Relaxed structures: SiO2

The amount of As in SiO2 was varied, by putting it in place of one O atom (site 2 of 3) in cells of 36 and 12 atoms. In each cell the atoms and the lattice relaxed.

As substituting for O (site 2 of 3) in SiO2 (C2221), 4.17% As, spin-polarized, relaxed in PBEsol (VASP):
36
Lattice="0.0557 0.1019 -8.5816 7.5394 -4.3536 0.0018 -7.5991 -4.4586 0.0991" pbc="T T T"
O 5.525 -4.203 -8.429
O -1.275 -6.151 -8.2
O -4.529 -4.33 -8.025
Si 0.086 -2.909 -7.958
Si -2.514 -7.158 -7.919
Si 2.659 -7.102 -7.901
O 1.366 -1.913 -7.884
O -0.444 -3.177 -6.449
O 4.711 -2.626 -6.443
O 2.536 -6.687 -6.337
O -5.178 -4.534 -4.902
Si -0.03 -3.063 -4.885
Si 4.967 -2.904 -4.868
Si -4.957 -2.927 -4.83
O 1.515 -2.574 -4.761
O 4.714 -4.477 -4.574
O -1.107 -6.988 -4.368
O -0.22 -4.501 -4.184
O -3.521 -2.63 -4.136
O -0.974 -1.973 -4.143
Si 2.427 -1.414 -4.053
O 1.447 -6.551 -3.934
O -3.65 -6.453 -3.881
Si -2.461 -1.465 -3.747
Si -0.048 -6.009 -3.633
O 5.02 -5.501 -2.163
As 1.276 -0.707 -2.151
O -0.314 -6.015 -2.039
Si 5.15 -5.719 -0.568
Si 0.005 -5.9 -0.461
O -1.173 -2.386 -0.261
O 3.737 -2.368 -0.326
Si -5.13 -5.803 -0.152
O 1.195 -6.931 -0.073
O 0.487 -4.398 -0.082
O 3.76 -6.318 -0.008

As substituting for O (site 2 of 3) in SiO2 (C2221), 12.5% As, spin-polarized, relaxed in PBEsol (VASP) (doubtful):
12
Lattice="-5.2962 0 0.0134 -2.6481 4.2226 0.0067 0.0228 0 -8.9643" pbc="T T T"
O -6.568 2.363 -8.415
O -3.907 2.423 -8.45
Si -2.612 1.476 -8.233
O -2.631 0.887 -6.717
Si -2.65 1.476 -5.2
O -6.651 2.423 -4.97
O -3.99 2.363 -5.004
Si -5.299 2.84 -4.156
O -2.623 0.252 -4.122
As -5.291 1.517 -2.228
O -2.662 0.252 -0.347
Si -5.282 2.84 -0.299
